Crystal record: ZnIn6SiN8 (P3m1)

ZnIn6SiN8 was built from ZnIn6GeN8 (P3m1; itself made from In3GaN4 by substitution) by replacing Ge by Si.

PBE: plane-wave DFT (Quantum ESPRESSO), gave the structure
HSEsol: hybrid DFT (VASP), at the PBE geometry
SevenNet-0: machine-learned potential, relaxed for itself

Computing times, on virtual CPUs of a shared server
Method | k-points | One run
PBE (Quantum ESPRESSO) | 4×4×4 | 3.1 min on 8 CPUs
mBJ (VASP) | 4×4×4 | not given
HSEsol (VASP) | 2×2×3 | not given
SevenNet-0 | n/a | under 1 s on 1 CPU
One run is the wall time to compute the 16-atom cell from scratch, at fixed geometry with those k-points, plus any analysis of its bands, orbitals and charges, which differs between methods.

Property | Method and value
Band gap (eV) | PBE gives 0.00, HSEsol gives 0.81
Formation energy (eV/atom) | PBE gives −0.053, SevenNet-0 gives −0.102
Volume per atom (Å³) | PBE gives 14.48, SevenNet-0 gives 14.69
Bulk modulus (GPa) | SevenNet-0 gives 125

It has no band gap in PBE. The tight-binding model GFN1-xTB disagrees on the bulk modulus, giving 76 GPa.

At 0 K, SevenNet-0 finds no imaginary vibration at the zone centre.

The crystal is trigonal (P3m1). Its primitive cell in extended XYZ format, in Å:
16
Lattice="5.9917 0 -3.4593 -5.9917 0 -3.4593 0 5.5878 0" pbc="T T T"
N 0.049 4.963 -3.459
N 2.971 4.963 -5.146
N 2.971 4.963 -1.772
N 0 4.556 0
N 1.997 2.008 -3.459
N -0.854 2.178 -1.48
N -0.854 2.178 -5.439
N -4.283 2.178 -3.459
Zn 1.997 5.58 -3.459
Si 0 2.777 0
In 0.054 2.817 -3.459
In 2.969 2.817 -5.142
In 2.969 2.817 -1.776
In -0.977 5.556 -1.692
In -0.977 5.556 -5.226
In -4.037 5.556 -3.459

Zn has 4 N at 2.02 to 2.04 Å; In has 4 N at 2.11 to 2.27 Å; Si has 4 N at 1.78 to 1.81 Å.